Relaxed structures: CdBiS2Br

Films of CdBiS2Br were cut with (100) or (110) faces. Each has the bulk's composition, and bare surfaces. The in-plane lattice was held at the bulk's, and all atoms relaxed.

CdBiS2Br (C2/m), relaxed in revPBE (SIESTA):
{"group": "C2/m", "cell": {"a": 13.495, "b": 4.128, "c": 9.823, "beta": 92.33}, "sites": [["Bi", "4i", 0.2153, 0.5, 0.3086], ["Br", "4i", 0.136, 0.5, 0.938], ["Cd", "2a", 0, 0, 0], ["Cd", "2c", 0, 0, 0.5], ["S", "4i", 0.0804, 0, 0.2609], ["S", "4i", 0.1449, 0.5, 0.5574]]}

The (100) surface of CdBiS2Br (C2/m), 13.2 Å film, relaxed in PBE (GPAW):
20
Lattice="4.0628 0 0 0 9.6755 0 0 0 25.3857" pbc="T T F"
Bi 0 6.801 6.934
S 0 4.25 7.144
Br 0 0.316 7.511
S 2.031 6.941 8.606
Cd 2.031 4.063 8.726
Cd 2.031 9.63 9.487
S 2.031 2.317 10.475
Br 0 8.735 11.194
S 0 5.171 11.317
Bi 0 2.825 12.406
Bi 2.031 6.266 12.979
S 2.031 3.92 14.068
Br 2.031 0.356 14.192
S 0 6.774 14.911
Cd 0 9.137 15.898
Cd 0 5.028 16.66
S 0 2.15 16.779
Br 2.031 8.775 17.875
S 2.031 4.841 18.242
Bi 2.031 2.29 18.452

The (100) surface of CdBiS2Br (C2/m), 13.2 Å film, relaxed in revPBE (SIESTA):
20
Lattice="4.1299 0 0 0 9.8206 0 0 0 25.3857" pbc="T T F"
Bi 0 6.931 6.872
S 0 4.343 7.116
Br 0 0.324 7.422
S 2.065 7.085 8.574
Cd 2.065 4.186 8.736
Cd 2.065 9.802 9.428
S 2.065 2.361 10.461
Br 0 8.907 11.154
S 0 5.256 11.286
Bi 0 2.865 12.395
Bi 2.065 6.362 12.991
S 2.065 3.971 14.099
Br 2.065 0.321 14.231
S 0 6.867 14.925
Cd 0 9.246 15.958
Cd 0 5.042 16.65
S 0 2.142 16.812
Br 2.065 8.903 17.964
S 2.065 4.885 18.27
Bi 2.065 2.297 18.513

The (110) surface of CdBiS2Br (C2/m), 7.8 Å film, relaxed in PBE (GPAW):
20
Lattice="9.6755 -0.0085 0 -0.2009 6.9267 0 0 0 19.7053" pbc="T T F"
Br 9.441 0.807 6.285
S 5.149 1.227 6.454
Bi 2.769 1.914 7.236
S 6.846 4.756 7.223
Cd 4.807 6.019 7.997
Cd 9.03 5.844 8.07
Bi 6.49 2.545 8.499
S 2.32 6.64 8.511
S 4.065 3.34 9.125
Br 0.389 3.462 9.061
S 5.412 0.004 10.581
Br 8.888 6.809 10.644
Bi 2.988 0.799 11.207
S 6.957 3.631 11.194
Cd 0.246 4.426 11.635
Cd 4.47 4.251 11.708
Bi 6.709 1.43 12.47
S 2.431 5.515 12.483
S 4.329 2.117 13.252
Br 0.037 2.537 13.42

The (110) surface of CdBiS2Br (C2/m), 7.8 Å film, relaxed in revPBE (SIESTA):
20
Lattice="9.8207 -0.0531 0 -0.2358 7.0536 0 0 0 19.7053" pbc="T T F"
Br 0.023 0.552 6.062
S 5.161 1.205 6.389
S 6.895 4.802 7.148
Bi 2.742 1.856 7.203
Cd 9.11 5.843 8.032
Cd 4.864 6.118 7.952
Bi 6.499 2.585 8.524
S 2.346 6.688 8.563
S 4.046 3.38 9.131
Br 0.309 3.484 9.08
S 5.558 -0.018 10.574
Br 9.059 6.931 10.625
S 7.023 3.727 11.143
Bi 3.105 0.776 11.181
Cd 0.259 4.571 11.674
Cd 4.505 4.297 11.753
Bi 6.863 1.505 12.502
S 2.474 5.613 12.558
S 4.443 2.156 13.316
Br 9.581 2.809 13.644
